Relaxed structures: Zr3Zn3N

In Zr3Zn3N, one Zr atom in 12 was replaced by Ti, Hf or Ta. All runs used one cell of 28 atoms, in which the atoms and the lattice relaxed.

Ti substituting for Zr in Zr3Zn3N (Fd-3m), 1 in 12, relaxed in r2SCAN:
{"group": "Imm2", "cell": {"a": 8.458, "b": 8.524, "c": 12.081}, "sites": [["N", "4c", 0.2415, 0.5, 0.6231], ["N", "4d", 0, 0.2502, 0.8766], ["Ti", "2b", 0, 0.5, 0.5727], ["Zn", "4c", 0.1593, 0.5, 0.3299], ["Zn", "4c", 0.1598, 0, 0.4191], ["Zn", "4c", 0.2478, 0, 0.6248], ["Zn", "4d", 0, 0.1643, 0.5792], ["Zn", "4d", 0, 0.2507, 0.3746], ["Zn", "4d", 0, 0.339, 0.1693], ["Zr", "2a", 0, 0, 0.1848], ["Zr", "2a", 0, 0, 0.8151], ["Zr", "2b", 0, 0.5, 0.939], ["Zr", "8e", 0.1865, 0.3136, 0.7494], ["Zr", "8e", 0.1919, 0.1872, 0.9994]]}

Ti substituting for Zr in Zr3Zn3N (Fd-3m), 1 in 12, relaxed in PBEsol:
{"group": "Imm2", "cell": {"a": 8.389, "b": 8.456, "c": 11.991}, "sites": [["N", "4c", 0.2419, 0.5, 0.6231], ["N", "4d", 0, 0.2504, 0.8765], ["Ti", "2b", 0, 0.5, 0.5722], ["Zn", "4c", 0.1596, 0.5, 0.3302], ["Zn", "4c", 0.16, 0, 0.4191], ["Zn", "4c", 0.2478, 0, 0.6249], ["Zn", "4d", 0, 0.1654, 0.5795], ["Zn", "4d", 0, 0.2505, 0.3744], ["Zn", "4d", 0, 0.3387, 0.169], ["Zr", "2a", 0, 0, 0.1843], ["Zr", "2a", 0, 0, 0.8148], ["Zr", "2b", 0, 0.5, 0.9393], ["Zr", "8e", 0.1865, 0.3136, 0.7496], ["Zr", "8e", 0.1919, 0.1872, 0.9994]]}

Ti substituting for Zr in Zr3Zn3N (Fd-3m), 1 in 12, relaxed in HSE06:
{"group": "Imm2", "cell": {"a": 8.485, "b": 8.55, "c": 12.115}, "sites": [["N", "4c", 0.2401, 0.5, 0.623], ["N", "4d", 0, 0.2498, 0.8765], ["Ti", "2b", 0, 0.5, 0.5778], ["Zn", "4c", 0.1615, 0, 0.418], ["Zn", "4c", 0.1615, 0.5, 0.3301], ["Zn", "4c", 0.247, 0, 0.6247], ["Zn", "4d", 0, 0.1666, 0.5799], ["Zn", "4d", 0, 0.2512, 0.3748], ["Zn", "4d", 0, 0.3374, 0.1683], ["Zr", "2a", 0, 0, 0.1826], ["Zr", "2a", 0, 0, 0.818], ["Zr", "2b", 0, 0.5, 0.9368], ["Zr", "8e", 0.1854, 0.3148, 0.7493], ["Zr", "8e", 0.1903, 0.1863, 0.9993]]}

Hf substituting for Zr in Zr3Zn3N (Fd-3m), 1 in 12, relaxed in r2SCAN:
{"group": "Imm2", "cell": {"a": 8.528, "b": 8.534, "c": 12.082}, "sites": [["Hf", "2b", 0, 0.5, 0.4362], ["N", "4c", 0.2471, 0.5, 0.3761], ["N", "4d", 0, 0.2501, 0.1249], ["Zn", "4c", 0.16, 0, 0.5801], ["Zn", "4c", 0.1603, 0.5, 0.6694], ["Zn", "4c", 0.2493, 0, 0.3748], ["Zn", "4d", 0, 0.1618, 0.4198], ["Zn", "4d", 0, 0.2502, 0.6249], ["Zn", "4d", 0, 0.3397, 0.83], ["Zr", "2a", 0, 0, 0.1869], ["Zr", "2a", 0, 0, 0.8139], ["Zr", "2b", 0, 0.5, 0.0621], ["Zr", "8e", 0.1874, 0.3132, 0.2499], ["Zr", "8e", 0.1878, 0.1878, 0.0004]]}

Hf substituting for Zr in Zr3Zn3N (Fd-3m), 1 in 12, relaxed in PBEsol:
{"group": "Imm2", "cell": {"a": 8.462, "b": 8.467, "c": 11.987}, "sites": [["Hf", "2b", 0, 0.5, 0.4364], ["N", "4c", 0.2477, 0.5, 0.3759], ["N", "4d", 0, 0.2502, 0.1249], ["Zn", "4c", 0.1604, 0, 0.5803], ["Zn", "4c", 0.1607, 0.5, 0.6692], ["Zn", "4c", 0.2493, 0, 0.3748], ["Zn", "4d", 0, 0.1622, 0.4196], ["Zn", "4d", 0, 0.2501, 0.625], ["Zn", "4d", 0, 0.3393, 0.8302], ["Zr", "2a", 0, 0, 0.1871], ["Zr", "2a", 0, 0, 0.8138], ["Zr", "2b", 0, 0.5, 0.062], ["Zr", "8e", 0.1875, 0.313, 0.2499], ["Zr", "8e", 0.1879, 0.1879, 0.0003]]}

Hf substituting for Zr in Zr3Zn3N (Fd-3m), 1 in 12, relaxed in HSE06:
{"group": "Imm2", "cell": {"a": 8.557, "b": 8.558, "c": 12.119}, "sites": [["Hf", "2b", 0, 0.5, 0.4348], ["N", "4c", 0.2477, 0.5, 0.3759], ["N", "4d", 0, 0.25, 0.1249], ["Zn", "4c", 0.1617, 0, 0.5809], ["Zn", "4c", 0.1622, 0.5, 0.6688], ["Zn", "4c", 0.2493, 0, 0.3748], ["Zn", "4d", 0, 0.1633, 0.4189], ["Zn", "4d", 0, 0.25, 0.6251], ["Zn", "4d", 0, 0.338, 0.8308], ["Zr", "2a", 0, 0, 0.1854], ["Zr", "2a", 0, 0, 0.8152], ["Zr", "2b", 0, 0.5, 0.0637], ["Zr", "8e", 0.1859, 0.3148, 0.2497], ["Zr", "8e", 0.186, 0.1861, 0.0004]]}

Ta substituting for Zr in Zr3Zn3N (Fd-3m), 1 in 12, relaxed in r2SCAN:
{"group": "Imm2", "cell": {"a": 8.486, "b": 8.528, "c": 12.069}, "sites": [["N", "4c", 0.2451, 0.5, 0.6237], ["N", "4d", 0, 0.2512, 0.8759], ["Ta", "2b", 0, 0.5, 0.5739], ["Zn", "4c", 0.1596, 0.5, 0.3313], ["Zn", "4c", 0.1604, 0, 0.4187], ["Zn", "4c", 0.248, 0, 0.6249], ["Zn", "4d", 0, 0.1636, 0.5789], ["Zn", "4d", 0, 0.2519, 0.3761], ["Zn", "4d", 0, 0.3396, 0.1699], ["Zr", "2a", 0, 0, 0.1838], ["Zr", "2a", 0, 0, 0.8144], ["Zr", "2b", 0, 0.5, 0.9385], ["Zr", "8e", 0.1851, 0.3126, 0.7488], ["Zr", "8e", 0.1907, 0.187, 0.9989]]}

Ta substituting for Zr in Zr3Zn3N (Fd-3m), 1 in 12, relaxed in PBEsol:
{"group": "Imm2", "cell": {"a": 8.423, "b": 8.461, "c": 11.978}, "sites": [["N", "4c", 0.2455, 0.5, 0.6236], ["N", "4d", 0, 0.251, 0.8759], ["Ta", "2b", 0, 0.5, 0.5742], ["Zn", "4c", 0.16, 0.5, 0.3314], ["Zn", "4c", 0.1607, 0, 0.4186], ["Zn", "4c", 0.248, 0, 0.6249], ["Zn", "4d", 0, 0.1643, 0.5792], ["Zn", "4d", 0, 0.2517, 0.3759], ["Zn", "4d", 0, 0.3391, 0.1695], ["Zr", "2a", 0, 0, 0.1835], ["Zr", "2a", 0, 0, 0.8142], ["Zr", "2b", 0, 0.5, 0.9384], ["Zr", "8e", 0.1854, 0.3124, 0.7489], ["Zr", "8e", 0.1904, 0.1873, 0.999]]}

Ta substituting for Zr in Zr3Zn3N (Fd-3m), 1 in 12, relaxed in HSE06:
{"group": "Imm2", "cell": {"a": 8.517, "b": 8.551, "c": 12.104}, "sites": [["N", "4c", 0.2456, 0.5, 0.6238], ["N", "4d", 0, 0.2513, 0.8758], ["Ta", "2b", 0, 0.5, 0.5768], ["Zn", "4c", 0.1614, 0.5, 0.3323], ["Zn", "4c", 0.1622, 0, 0.4177], ["Zn", "4c", 0.2475, 0, 0.6251], ["Zn", "4d", 0, 0.1657, 0.5794], ["Zn", "4d", 0, 0.2519, 0.3761], ["Zn", "4d", 0, 0.338, 0.1689], ["Zr", "2a", 0, 0, 0.1814], ["Zr", "2a", 0, 0, 0.8163], ["Zr", "2b", 0, 0.5, 0.9364], ["Zr", "8e", 0.1837, 0.3139, 0.7488], ["Zr", "8e", 0.1891, 0.1854, 0.999]]}
